Computed properties of AgCuIn4 (I422)

The starting structure is that of AgIn2 (I4/mcm), with 1/2 of the Ag replaced by Cu in one ordered arrangement.

Structure relaxed by PBEsol in a DFT program. Relaxed separately: the machine-learned potential MACE-MPA-0 and r2SCAN.

Computing times, on virtual CPUs of a shared Intel Xeon (Granite Rapids) server
Method | k-points | One run
PBEsol | 8×8×8 | 2 min on 1 CPU
r2SCAN | 8×8×8 | 1.7 min on 1 CPU
MACE-MPA-0 | n/a | under 1 s on 1 CPU
One run is the wall time to compute the 6-atom cell from scratch, at fixed geometry with those k-points, plus any analysis of its bands, orbitals and charges, which differs between methods.

The density of states is a broadened average over interpolated bands, and can be 20% or more from the value at the Fermi level itself. PBEsol: This metal's shear constants change too much with the k-mesh or smearing to give.

The crystal is tetragonal (I422). Its primitive cell in fractional coordinates:
a, b, c = 5.485, 5.485, 5.485 Å; α, β, γ = 103.74°, 103.74°, 121.66°
Cu 0 0 0
Ag 0.5 0.5 0
In 0.0921 0.9079 0.5
In 0.9079 0.4079 0.8159
In 0.5921 0.0921 0.1841
In 0.4079 0.5921 0.5

At 0 K, PBEsol finds no imaginary vibration at the zone centre.

Property | PBEsol | MACE-MPA-0 | r2SCAN
Formation energy (eV/atom) | −0.017 | −0.004 | −0.008
Volume per atom (Å³) | 20.44 | 21.78 | 20.94
Bulk modulus (GPa) | 72 | 54 | n/a
Density of states at E_F (states/eV per atom) | 0.39 | n/a | 0.37
Highest phonon at Γ (cm⁻¹) | 191 | 160 | n/a

It has no band gap in PBEsol, and the states at the Fermi level are mainly In p and In s.